Relaxed structures: LuSbAs

In LuSbAs, every As atom was replaced by P or Bi. Each began in the structure of LuSbAs, and the atoms and the lattice relaxed within its symmetry.

LuSbP (C2), held on the lattice of LuSbAs, relaxed in PBEsol (VASP):
{"group": "C2", "cell": {"a": 5.775, "b": 5.637, "c": 16.969, "beta": 90.07}, "sites": [["Lu", "4c", 0.229, 0.8806, 0.1402], ["Lu", "4c", 0.2319, 0.6234, 0.3632], ["P", "2a", 0, 0.087, 0], ["P", "2b", 0, 0.3965, 0.5], ["P", "4c", 0.2295, 0.3755, 0.1792], ["Sb", "2a", 0, 0.5975, 0], ["Sb", "2b", 0, 0.8996, 0.5], ["Sb", "4c", 0.2314, 0.1303, 0.3061]]}
